Relaxed structures: MgCd2ZnO4

In MgCd2ZnO4, one Cd atom in 8 (site 1 of 2) was replaced by Ga, In or Sb. All runs used one cell of 32 atoms, in which the atoms and the lattice relaxed.

Ga substituting for Cd (site 1 of 2) in MgCd2ZnO4 (P3m1), 1 in 8, relaxed in PBEsol (VASP):
{"group": "P3m1", "cell": {"a": 6.773, "c": 11.069}, "sites": [["Cd", "1a", 0, 0, 0.5069], ["Cd", "3d", 0.0049, 0.5025, 0.5061], ["Cd", "3d", 0.5, 0, 0.0019], ["Ga", "1a", 0, 0, 0.9993], ["Mg", "1c", "2/3", "1/3", 0.2521], ["Mg", "3d", 0.1677, 0.3354, 0.244], ["O", "1a", 0, 0, 0.1716], ["O", "1a", 0, 0, 0.7056], ["O", "1c", "2/3", "1/3", 0.4281], ["O", "1c", "2/3", "1/3", 0.9235], ["O", "3d", 0.0049, 0.5024, 0.7089], ["O", "3d", 0.1476, 0.2952, 0.9364], ["O", "3d", 0.1648, 0.3296, 0.4191], ["O", "3d", 0.5007, 0.0015, 0.1994], ["Zn", "1c", "2/3", "1/3", 0.7477], ["Zn", "3d", 0.1649, 0.3298, 0.7533]]}

In substituting for Cd (site 1 of 2) in MgCd2ZnO4 (P3m1), 1 in 8, relaxed in PBEsol (VASP):
{"group": "P3m1", "cell": {"a": 6.793, "c": 11.226}, "sites": [["Cd", "1a", 0, 0, 0.5089], ["Cd", "3d", 0.0017, 0.5009, 0.5052], ["Cd", "3d", 0.5013, 0.0027, 0.0064], ["In", "1a", 0, 0, 0.9975], ["Mg", "1c", "2/3", "1/3", 0.2523], ["Mg", "3d", 0.1678, 0.3356, 0.2497], ["O", "1a", 0, 0, 0.1871], ["O", "1a", 0, 0, 0.7061], ["O", "1c", "2/3", "1/3", 0.4255], ["O", "1c", "2/3", "1/3", 0.9233], ["O", "3d", 0.0014, 0.5007, 0.7033], ["O", "3d", 0.1621, 0.3242, 0.9268], ["O", "3d", 0.1649, 0.3298, 0.4225], ["O", "3d", 0.5002, 0.0004, 0.2017], ["Zn", "1c", "2/3", "1/3", 0.7493], ["Zn", "3d", 0.1676, 0.3351, 0.7486]]}

Sb substituting for Cd (site 1 of 2) in MgCd2ZnO4 (P3m1), 1 in 8, relaxed in PBEsol (VASP):
{"group": "P3m1", "cell": {"a": 6.75, "c": 11.428}, "sites": [["Cd", "1a", 0, 0, 0.501], ["Cd", "3d", 0.0026, 0.5013, 0.0066], ["Cd", "3d", 0.5022, 0.0045, 0.509], ["Mg", "1c", "2/3", "1/3", 0.2497], ["Mg", "3d", 0.1678, 0.3356, 0.2557], ["O", "1a", 0, 0, 0.2108], ["O", "1a", 0, 0, 0.6982], ["O", "1c", "2/3", "1/3", 0.4197], ["O", "1c", "2/3", "1/3", 0.927], ["O", "3d", 0.002, 0.501, 0.1979], ["O", "3d", 0.1562, 0.3124, 0.9196], ["O", "3d", 0.1698, 0.3397, 0.4253], ["O", "3d", 0.5005, 0.001, 0.7051], ["Sb", "1a", 0, 0, 0.0018], ["Zn", "1c", "2/3", "1/3", 0.7538], ["Zn", "3d", 0.1662, 0.3324, 0.741]]}
